Relaxed structures: Ga6Se5S

In a sheet of Ga6Se5S, one Se atom in 15 (site 4 of 5) was replaced by Te or Bi. All runs used one cell of 36 atoms, in which the atoms and the in-plane lattice relaxed.

Te substituting for Se (site 4 of 5) in a sheet of Ga6Se5S, 1 in 15, relaxed in r2SCAN:
36
Lattice="-5.6399 9.7644 0 -5.6399 -9.7644 0 0 0 17.8701" pbc="T T F"
Te -7.52 -2.164 6.314
Se -5.623 -5.453 6.546
Se -3.777 4.311 6.546
Se -3.727 -2.166 6.571
Se -9.416 1.11 6.585
Se -5.624 1.11 6.585
Se -1.88 1.082 6.59
Se -7.52 4.34 6.563
Se -5.673 7.599 6.571
Ga -7.52 -6.498 7.717
Ga -3.758 -6.497 7.733
Ga -5.592 -3.288 7.698
Ga -3.76 -0.003 7.746
Ga -7.52 0.051 7.723
Ga -5.642 3.267 7.733
Ga -7.52 6.502 7.739
Ga -3.807 6.477 7.698
Ga -5.64 9.761 7.746
Ga -5.631 -3.302 10.138
Ga -3.769 6.463 10.138
Ga -7.52 -6.466 10.156
Ga -3.758 -6.467 10.17
Ga -7.52 0.008 10.164
Ga -3.761 -0.003 10.185
Ga -5.642 3.298 10.17
Ga -7.52 6.464 10.174
Ga -5.639 9.761 10.185
S -5.642 -5.42 11.158
S -7.52 4.34 11.177
S -3.757 4.344 11.158
Se -7.52 -2.205 11.282
Se -3.766 -2.205 11.324
Se -9.397 1.114 11.328
Se -5.643 1.114 11.328
Se -1.88 1.118 11.325
Se -5.634 7.559 11.324

Te substituting for Se (site 4 of 5) in a sheet of Ga6Se5S, 1 in 15, relaxed in PBEsol:
36
Lattice="-5.6001 9.6959 0 -5.6001 -9.6959 0 0 0 17.8701" pbc="T T F"
Te -7.467 -2.149 6.31
Se -5.584 -5.414 6.53
Se -7.467 4.309 6.547
Se -3.749 4.282 6.53
Se -3.702 -2.15 6.554
Se -9.348 1.102 6.568
Se -5.585 1.102 6.568
Se -1.867 1.075 6.576
Se -5.631 7.546 6.554
Ga -7.467 -6.45 7.72
Ga -3.732 -6.451 7.736
Ga -5.552 -3.266 7.705
Ga -3.735 -0.004 7.748
Ga -7.467 0.052 7.729
Ga -5.602 3.245 7.736
Ga -3.782 6.43 7.705
Ga -7.467 6.456 7.74
Ga -5.599 9.692 7.748
Ga -5.591 -3.279 10.136
Ga -3.743 6.417 10.136
Ga -7.467 -6.42 10.153
Ga -3.731 -6.421 10.167
Ga -7.467 0.008 10.161
Ga -3.735 -0.004 10.179
Ga -5.602 3.275 10.167
Ga -7.467 6.419 10.169
Ga -5.598 9.692 10.179
S -5.603 -5.383 11.175
S -7.467 4.309 11.192
S -3.731 4.313 11.175
Se -7.467 -2.189 11.298
Se -3.739 -2.189 11.339
Se -9.331 1.106 11.342
Se -5.602 1.106 11.342
Se -1.867 1.11 11.337
Se -5.595 7.507 11.339

Bi substituting for Se (site 4 of 5) in a sheet of Ga6Se5S, 1 in 15, relaxed in r2SCAN:
36
Lattice="-5.6191 9.7282 0 -5.6191 -9.7282 0 0 0 17.8701" pbc="T T F"
Bi -7.492 -2.155 5.994
Se -5.606 -5.423 6.549
Se -3.76 4.306 6.549
Se -3.724 -2.16 6.573
Se -9.373 1.097 6.587
Se -5.612 1.097 6.587
Se -1.873 1.078 6.581
Se -7.492 4.324 6.555
Se -5.641 7.568 6.573
Ga -7.492 -6.476 7.721
Ga -3.737 -6.469 7.746
Ga -9.342 -3.235 7.709
Ga -5.642 -3.235 7.709
Ga -7.492 -0.034 7.734
Ga -3.745 -0.001 7.749
Ga -0.001 -0.001 7.749
Ga -5.628 3.259 7.746
Ga -7.492 6.47 7.751
Ga -7.492 -6.445 10.161
Ga -3.743 -6.442 10.183
Ga -5.619 -3.284 10.151
Ga -7.492 -0.002 10.177
Ga -3.746 -0.002 10.189
Ga -5.623 3.286 10.183
Ga -7.492 6.44 10.186
Ga -3.747 6.444 10.151
Ga -5.619 9.727 10.189
S -5.623 -5.403 11.17
S -7.492 4.324 11.198
S -3.742 4.326 11.17
Se -7.492 -2.197 11.326
Se -3.75 -2.193 11.336
Se -9.366 1.11 11.341
Se -5.619 1.11 11.341
Se -1.873 1.114 11.336
Se -5.615 7.535 11.336

Bi substituting for Se (site 4 of 5) in a sheet of Ga6Se5S, 1 in 15, relaxed in PBEsol:
36
Lattice="-5.5743 9.6511 0 -5.5743 -9.6511 0 0 0 17.8701" pbc="T T F"
Bi -7.432 -2.136 5.98
Se -5.563 -5.372 6.533
Se -7.432 4.29 6.536
Se -3.728 4.279 6.533
Se -3.702 -2.146 6.556
Se -9.291 1.084 6.571
Se -5.574 1.084 6.571
Se -1.858 1.07 6.562
Se -5.588 7.505 6.556
Ga -7.432 -6.423 7.722
Ga -3.709 -6.417 7.748
Ga -9.253 -3.201 7.721
Ga -5.612 -3.201 7.721
Ga -7.432 -0.049 7.746
Ga -3.717 -0.002 7.747
Ga -5.581 3.234 7.748
Ga -5.574 9.649 7.747
Ga -7.432 6.42 7.751
Ga -7.432 -6.394 10.155
Ga -3.712 -6.391 10.178
Ga -5.576 -3.257 10.153
Ga -7.432 -0.005 10.179
Ga -3.716 -0.003 10.18
Ga -5.578 3.261 10.178
Ga -7.432 6.388 10.179
Ga -3.714 6.394 10.153
Ga -5.574 9.648 10.18
S -5.579 -5.361 11.187
S -7.432 4.289 11.214
S -3.712 4.29 11.187
Se -1.858 1.104 11.348
Se -7.432 -2.18 11.354
Se -3.72 -2.175 11.351
Se -9.292 1.1 11.355
Se -5.573 1.1 11.355
Se -5.57 7.476 11.351
